Relaxed structures from a DFT study of interstitial W in HfS2 (P-3m1)

They can include metastable forms and reference structures, such as a clean host or a free molecule. Learned potentials proposed many of the starting structures, and made any amorphous part.

A periodic cell (Hf18S36W, charge +6), relaxed in HSE06:
55
Lattice="10.8913 0 0 5.4457 9.4321 0 0 0 11.7602" pbc="T T T"
Hf 3.709 0.041 0.028
Hf 7.193 0.037 0.02
Hf 1.898 3.194 0.014
Hf 8.999 3.188 0.022
Hf 3.63 6.213 0.033
Hf 7.262 6.214 0.036
Hf 10.888 6.285 0.029
Hf 5.449 3.146 0.236
S 3.578 2.069 1.537
S 7.316 2.062 1.532
S 9.068 5.231 1.477
S 12.713 5.235 1.473
S 5.443 5.303 1.537
S 10.898 8.393 1.474
S 7.124 8.459 1.545
S 10.895 1.947 1.562
S 14.647 8.454 1.554
W 10.871 0.019 2.938
S 1.7 0.967 4.324
S 9.21 0.982 4.318
S 10.89 4.132 4.338
S 9.028 7.372 4.338
S 12.759 7.375 4.338
S 5.457 7.493 4.319
S 5.451 1.044 4.405
S 3.63 4.197 4.393
S 7.277 4.199 4.397
Hf 10.892 6.289 5.639
Hf 5.454 3.154 5.845
Hf 12.713 3.222 5.832
Hf 14.448 6.242 5.845
Hf 7.335 6.25 5.842
Hf 9.144 9.4 5.848
Hf 9.077 3.235 5.855
Hf 12.62 9.389 5.865
Hf 5.452 9.425 6.182
S 3.581 2.074 7.213
S 7.317 2.067 7.221
S 5.447 5.312 7.212
S 9.135 5.28 7.237
S 12.652 5.273 7.227
S 10.891 8.315 7.243
S 10.9 2.159 7.299
S 7.322 8.355 7.311
S 14.474 8.354 7.303
S 1.872 1.082 10.324
S 9.028 1.075 10.333
S 5.442 7.271 10.326
S 5.443 1.116 10.398
S 10.892 4.126 10.419
S 3.695 4.161 10.398
S 7.204 4.165 10.401
S 9.023 7.371 10.418
S 12.759 7.363 10.417
Hf 5.461 9.43 11.451

A periodic cell (Hf18S36W, charge +5, net moment 1 μB), relaxed in DD-RSH-CAM:
55
Lattice="10.8913 0 0 5.4457 9.4321 0 0 0 11.7602" pbc="T T T"
Hf 3.698 0.031 0.034
Hf 7.201 0.021 0.032
Hf 1.893 3.189 0.018
Hf 9.003 3.181 0.018
Hf 3.633 6.229 0.042
Hf 7.255 6.224 0.04
Hf 10.888 6.284 0.039
Hf 5.445 3.143 0.209
S 10.892 1.922 1.532
S 3.584 2.074 1.53
S 7.311 2.07 1.523
S 9.064 5.228 1.478
S 12.714 5.232 1.48
S 5.445 5.289 1.536
S 7.143 8.45 1.498
S 10.892 8.384 1.484
S 14.637 8.453 1.503
W 0.002 0.002 2.937
S 10.894 4.147 4.338
S 9.03 7.366 4.348
S 12.756 7.364 4.344
S 5.45 7.513 4.341
S 1.705 0.983 4.37
S 9.198 0.986 4.377
S 5.446 1.051 4.389
S 3.629 4.202 4.394
S 7.277 4.21 4.394
Hf 10.895 6.293 5.665
Hf 5.456 3.151 5.834
Hf 9.084 3.213 5.833
Hf 12.708 3.208 5.831
Hf 9.139 9.413 5.84
Hf 12.641 9.407 5.84
Hf 14.448 6.246 5.855
Hf 7.34 6.256 5.855
Hf 10.889 0.036 6.204
S 3.592 2.084 7.219
S 7.312 2.075 7.22
S 5.448 5.305 7.211
S 9.13 5.27 7.242
S 12.656 5.271 7.239
S 10.896 8.332 7.234
S 10.9 2.194 7.34
S 7.323 8.362 7.312
S 14.467 8.354 7.308
S 1.873 1.082 10.323
S 9.018 1.074 10.323
S 5.44 7.242 10.292
S 5.445 1.104 10.4
S 10.895 4.131 10.42
S 3.684 4.165 10.394
S 7.21 4.167 10.392
S 9.03 7.361 10.416
S 12.751 7.351 10.413
Hf 5.454 9.399 11.43

A periodic cell (Hf18S36W, charge +4, net moment 2 μB), relaxed in DD-RSH-CAM:
55
Lattice="10.8913 0 0 5.4457 9.4321 0 0 0 11.7602" pbc="T T T"
Hf 3.685 0.037 0.024
Hf 7.215 0.034 0.02
Hf 1.875 3.17 0.03
Hf 9.013 3.163 0.029
Hf 3.635 6.231 0.032
Hf 7.249 6.226 0.03
Hf 10.887 6.284 0.041
Hf 5.444 3.143 0.174
S 10.886 1.952 1.463
S 3.597 2.074 1.525
S 7.293 2.07 1.522
S 9.061 5.229 1.473
S 12.715 5.236 1.475
S 5.444 5.279 1.524
S 10.895 8.395 1.47
S 7.134 8.453 1.455
S 14.644 8.456 1.459
W 0.002 0.002 2.937
S 10.897 4.156 4.349
S 12.744 7.361 4.349
S 1.697 0.98 4.415
S 5.449 1.044 4.404
S 9.207 0.984 4.418
S 3.626 4.201 4.397
S 7.281 4.204 4.398
S 9.046 7.366 4.354
S 5.455 7.484 4.411
Hf 10.897 6.293 5.7
Hf 5.454 3.154 5.832
Hf 9.09 3.209 5.843
Hf 12.707 3.205 5.842
Hf 7.324 6.267 5.844
Hf 14.466 6.265 5.844
Hf 12.657 9.398 5.849
Hf 9.129 9.406 5.853
Hf 10.892 0.007 6.234
S 3.599 2.086 7.229
S 7.305 2.075 7.225
S 5.447 5.296 7.222
S 9.125 5.269 7.25
S 12.668 5.27 7.247
S 10.898 8.338 7.252
S 14.453 8.343 7.349
S 10.901 2.188 7.355
S 7.34 8.348 7.352
S 1.888 1.092 10.285
S 9.003 1.086 10.275
S 5.44 7.249 10.277
S 5.443 1.099 10.381
S 10.892 4.139 10.414
S 3.674 4.166 10.388
S 7.216 4.166 10.384
S 9.035 7.361 10.408
S 12.743 7.353 10.406
Hf 5.448 9.429 11.399

A periodic cell (Hf18S36W, charge +3, net moment 3 μB), relaxed in DD-RSH-CAM:
55
Lattice="10.8913 0 0 5.4457 9.4321 0 0 0 11.7602" pbc="T T T"
Hf 3.681 0.028 0.018
Hf 7.232 0.023 0.016
Hf 1.867 3.171 0.02
Hf 9.033 3.163 0.022
Hf 7.26 6.243 0.024
Hf 3.634 6.25 0.026
Hf 5.449 3.146 0.146
Hf 10.901 6.291 0.054
S 10.898 1.996 1.455
S 3.604 2.078 1.505
S 7.297 2.073 1.504
S 9.07 5.234 1.47
S 12.721 5.236 1.475
S 5.448 5.281 1.506
S 7.176 8.441 1.453
S 10.898 8.398 1.471
S 14.611 8.435 1.462
W 0.002 0.002 2.937
S 1.73 1.001 4.411
S 5.444 1.04 4.404
S 9.164 0.995 4.419
S 3.618 4.201 4.397
S 7.272 4.2 4.404
S 10.894 4.155 4.367
S 5.444 7.441 4.419
S 9.043 7.363 4.37
S 12.737 7.357 4.369
Hf 10.893 6.289 5.727
Hf 5.439 3.148 5.819
Hf 9.082 3.192 5.849
Hf 12.707 3.186 5.847
Hf 7.307 6.27 5.851
Hf 14.474 6.264 5.853
Hf 9.11 9.414 5.857
Hf 12.661 9.407 5.855
Hf 10.886 0.001 6.154
S 3.604 2.087 7.242
S 7.284 2.083 7.233
S 5.443 5.275 7.233
S 10.897 2.17 7.346
S 9.113 5.261 7.258
S 12.666 5.26 7.255
S 10.89 8.341 7.257
S 14.462 8.35 7.345
S 7.322 8.354 7.347
S 1.879 1.085 10.29
S 9.018 1.082 10.284
S 5.444 7.266 10.289
S 5.452 1.095 10.376
S 3.675 4.176 10.379
S 7.228 4.174 10.375
S 10.897 4.161 10.402
S 12.737 7.349 10.392
S 9.057 7.353 10.399
Hf 0.008 0.004 11.479

A periodic cell (Hf18S36W, charge +2, net moment 2 μB), relaxed in DD-RSH-CAM:
55
Lattice="10.8913 0 0 5.4457 9.4321 0 0 0 11.7602" pbc="T T T"
Hf 3.653 0.015 0.023
Hf 7.234 0.015 0.027
Hf 1.846 3.146 0.019
Hf 9.031 3.145 0.021
Hf 7.247 6.246 0.025
Hf 3.633 6.252 0.034
Hf 5.438 3.137 0.131
Hf 10.883 6.279 0.074
S 10.89 2.046 1.509
S 3.601 2.074 1.502
S 7.282 2.072 1.507
S 9.049 5.219 1.473
S 12.71 5.225 1.474
S 5.442 5.263 1.508
S 7.219 8.407 1.51
S 10.886 8.386 1.475
S 14.549 8.398 1.516
W 16.324 9.423 2.933
S 1.763 1.017 4.347
S 5.426 1.029 4.391
S 9.092 1.005 4.356
S 3.598 4.189 4.388
S 7.262 4.193 4.398
S 10.874 4.151 4.357
S 9.031 7.345 4.361
S 12.713 7.339 4.363
S 5.42 7.369 4.358
Hf 10.875 6.277 5.735
Hf 5.42 3.136 5.792
Hf 9.071 3.167 5.841
Hf 12.68 3.16 5.833
Hf 7.282 6.271 5.846
Hf 14.467 6.264 5.846
Hf 9.077 9.403 5.839
Hf 12.658 9.398 5.843
Hf 16.319 9.423 5.951
S 3.592 2.079 7.227
S 7.262 2.075 7.223
S 12.652 5.243 7.245
S 5.428 5.256 7.225
S 10.868 8.336 7.243
S 10.877 2.116 7.296
S 9.09 5.244 7.251
S 7.271 8.362 7.298
S 14.483 8.361 7.294
S 1.832 1.052 10.328
S 9.042 1.054 10.329
S 5.438 7.299 10.335
S 5.442 1.079 10.382
S 3.66 4.171 10.382
S 7.223 4.169 10.375
S 10.886 4.157 10.402
S 9.048 7.342 10.399
S 12.717 7.335 10.404
Hf 16.332 9.427 11.674

A periodic cell (Hf18S36W, charge +1, net moment 1 μB), relaxed in DD-RSH-CAM:
55
Lattice="10.8913 0 0 5.4457 9.4321 0 0 0 11.7602" pbc="T T T"
Hf 3.642 0.022 0.037
Hf 7.232 0.016 0.036
Hf 1.841 3.135 0.03
Hf 9.035 3.138 0.042
Hf 3.637 6.249 0.04
Hf 7.241 6.242 0.034
Hf 5.431 3.131 0.114
Hf 10.892 6.281 0.071
S 3.608 2.076 1.51
S 7.276 2.068 1.513
S 10.911 2.051 1.538
S 9.054 5.22 1.48
S 12.707 5.22 1.477
S 5.441 5.252 1.514
S 7.233 8.407 1.534
S 10.883 8.38 1.478
S 14.544 8.389 1.526
W 16.325 9.423 2.933
S 1.769 1.026 4.339
S 9.08 1.006 4.333
S 5.4 7.362 4.328
S 5.427 1.033 4.388
S 3.606 4.194 4.39
S 7.258 4.195 4.386
S 10.87 4.162 4.352
S 9.036 7.346 4.353
S 12.704 7.339 4.356
Hf 5.421 3.132 5.795
Hf 9.071 3.173 5.832
Hf 12.675 3.165 5.826
Hf 7.277 6.278 5.824
Hf 10.88 6.284 5.752
Hf 14.471 6.279 5.836
Hf 9.078 9.396 5.83
Hf 12.668 9.393 5.829
Hf 16.313 9.411 5.921
S 3.588 2.075 7.227
S 7.263 2.071 7.215
S 5.425 5.254 7.218
S 10.874 2.109 7.278
S 9.073 5.243 7.251
S 12.657 5.242 7.25
S 10.871 8.34 7.25
S 7.267 8.363 7.284
S 14.472 8.363 7.292
S 1.841 1.052 10.333
S 9.046 1.051 10.346
S 5.438 7.304 10.347
S 5.44 1.075 10.376
S 3.655 4.172 10.376
S 7.238 4.173 10.376
S 10.888 4.16 10.407
S 9.049 7.343 10.412
S 12.724 7.338 10.399
Hf 0.002 0.002 11.705

A periodic cell (Hf18S36W), relaxed in DD-RSH-CAM:
55
Lattice="10.8913 0 0 5.4457 9.4321 0 0 0 11.7602" pbc="T T T"
Hf 0.011 0.009 0.102
Hf 3.637 0.021 0.08
Hf 7.266 0.024 0.078
Hf 1.836 3.134 0.078
Hf 5.453 3.148 0.114
Hf 9.07 3.139 0.074
Hf 3.653 6.276 0.081
Hf 7.257 6.279 0.076
Hf 10.905 6.294 0.086
S 3.624 2.089 1.529
S 7.277 2.087 1.53
S 9.082 5.238 1.495
S 12.709 5.24 1.503
S 5.452 5.253 1.533
S 10.899 8.381 1.504
S 10.887 2.117 1.611
S 7.274 8.369 1.608
S 14.519 8.374 1.611
W 0.002 0.002 2.938
S 1.826 1.063 4.262
S 9.065 1.065 4.266
S 10.889 4.186 4.342
S 5.452 7.32 4.266
S 9.063 7.347 4.344
S 12.72 7.349 4.344
S 5.44 1.058 4.367
S 3.632 4.191 4.368
S 7.26 4.197 4.378
Hf 5.437 3.142 5.787
Hf 9.084 3.155 5.797
Hf 12.688 3.16 5.793
Hf 7.269 6.295 5.8
Hf 10.89 6.291 5.76
Hf 14.504 6.295 5.795
Hf 9.078 9.411 5.795
Hf 12.698 9.417 5.793
Hf 16.333 9.43 5.771
S 3.602 2.085 7.21
S 7.281 2.084 7.21
S 10.891 2.099 7.221
S 12.692 5.246 7.223
S 5.441 5.269 7.213
S 9.097 5.253 7.219
S 7.26 8.387 7.223
S 10.889 8.376 7.223
S 14.516 8.386 7.214
S 1.824 1.049 10.411
S 9.083 1.048 10.409
S 5.451 1.061 10.414
S 3.648 4.189 10.413
S 7.246 4.183 10.412
S 10.9 4.166 10.422
S 5.45 7.339 10.414
S 9.059 7.353 10.425
S 12.739 7.351 10.423

A periodic cell (Hf18S36W, charge +6), relaxed in DD-RSH-CAM:
55
Lattice="10.8913 0 0 5.4457 9.4321 0 0 0 11.7602" pbc="T T T"
Hf 3.71 0.037 0.032
Hf 7.19 0.025 0.022
Hf 1.898 3.198 0.018
Hf 9.006 3.194 0.025
Hf 3.623 6.214 0.036
Hf 7.265 6.218 0.039
Hf 10.891 6.287 0.03
Hf 5.445 3.146 0.241
S 3.574 2.066 1.541
S 7.319 2.058 1.529
S 9.072 5.237 1.483
S 12.71 5.236 1.481
S 5.443 5.307 1.538
S 10.894 8.389 1.48
S 7.123 8.46 1.549
S 10.896 1.944 1.562
S 14.649 8.456 1.555
W 10.874 0.017 2.936
S 1.696 0.966 4.318
S 9.213 0.979 4.314
S 10.891 4.126 4.338
S 9.026 7.379 4.34
S 12.762 7.38 4.334
S 5.454 7.496 4.314
S 5.452 1.04 4.397
S 3.633 4.197 4.39
S 7.273 4.197 4.395
Hf 10.895 6.29 5.632
Hf 5.451 3.145 5.845
Hf 12.719 3.217 5.831
Hf 14.449 6.244 5.841
Hf 7.33 6.253 5.839
Hf 9.141 9.412 5.847
Hf 9.075 3.228 5.852
Hf 12.622 9.394 5.861
Hf 5.452 9.425 6.183
S 3.581 2.076 7.223
S 7.316 2.066 7.224
S 5.445 5.309 7.207
S 9.134 5.279 7.229
S 12.653 5.272 7.224
S 10.89 8.317 7.236
S 10.902 2.16 7.296
S 7.323 8.356 7.308
S 14.474 8.354 7.299
S 1.873 1.083 10.331
S 9.025 1.076 10.342
S 5.44 7.268 10.331
S 5.443 1.117 10.402
S 10.897 4.128 10.419
S 3.695 4.163 10.399
S 7.203 4.166 10.406
S 9.024 7.371 10.418
S 12.759 7.358 10.411
Hf 5.462 9.428 11.448
